Relaxed structures: Se

Hydrostatic pressure was applied to Se. The atoms and the lattice relaxed at each pressure.

Se (C2/m), at 0.5 GPa, relaxed in r2SCAN (VASP):
{"group": "C2/m", "cell": {"a": 6.904, "b": 3.804, "c": 5.193, "beta": 92.36}, "sites": [["Se", "2a", 0, 0, 0], ["Se", "4i", 0.1983, 0.5, 0.6556]]}

Se (C2/m), at 0.5 GPa, relaxed in PBE (Quantum ESPRESSO):
{"group": "C2/m", "cell": {"a": 6.892, "b": 3.849, "c": 5.187, "beta": 91.67}, "sites": [["Se", "2a", 0, 0, 0], ["Se", "4i", 0.1945, 0.5, 0.6583]]}

Se (C2/m), at 0.5 GPa, relaxed in PBE+D3 (CP2K):
{"group": "C2/m", "cell": {"a": 6.818, "b": 3.859, "c": 5.1, "beta": 91.2}, "sites": [["Se", "2a", 0, 0, 0], ["Se", "4i", 0.1908, 0.5, 0.6606]]}

Se (C2/m), at 1 GPa, relaxed in r2SCAN (VASP):
{"group": "C2/m", "cell": {"a": 6.866, "b": 3.792, "c": 5.192, "beta": 92.25}, "sites": [["Se", "2a", 0, 0, 0], ["Se", "4i", 0.1974, 0.5, 0.6562]]}

Se (C2/m), at 1 GPa, relaxed in PBE (Quantum ESPRESSO):
{"group": "C2/m", "cell": {"a": 6.856, "b": 3.835, "c": 5.187, "beta": 91.6}, "sites": [["Se", "2a", 0, 0, 0], ["Se", "4i", 0.1937, 0.5, 0.6587]]}

Se (C2/m), at 1 GPa, relaxed in PBE+D3 (CP2K):
{"group": "C2/m", "cell": {"a": 6.788, "b": 3.847, "c": 5.098, "beta": 91.13}, "sites": [["Se", "2a", 0, 0, 0], ["Se", "4i", 0.1901, 0.5, 0.6609]]}

Se (C2/m), at 2 GPa, relaxed in r2SCAN (VASP):
{"group": "C2/m", "cell": {"a": 6.8, "b": 3.772, "c": 5.186, "beta": 92.01}, "sites": [["Se", "2a", 0, 0, 0], ["Se", "4i", 0.196, 0.5, 0.657]]}

Se (C2/m), at 2 GPa, relaxed in PBE (Quantum ESPRESSO):
{"group": "C2/m", "cell": {"a": 6.792, "b": 3.812, "c": 5.181, "beta": 91.42}, "sites": [["Se", "2a", 0, 0, 0], ["Se", "4i", 0.1923, 0.5, 0.6594]]}

Se (C2/m), at 2 GPa, relaxed in PBE+D3 (CP2K):
{"group": "C2/m", "cell": {"a": 6.736, "b": 3.837, "c": 5.075, "beta": 90.9}, "sites": [["Se", "2a", 0, 0, 0], ["Se", "4i", 0.1883, 0.5, 0.6619]]}
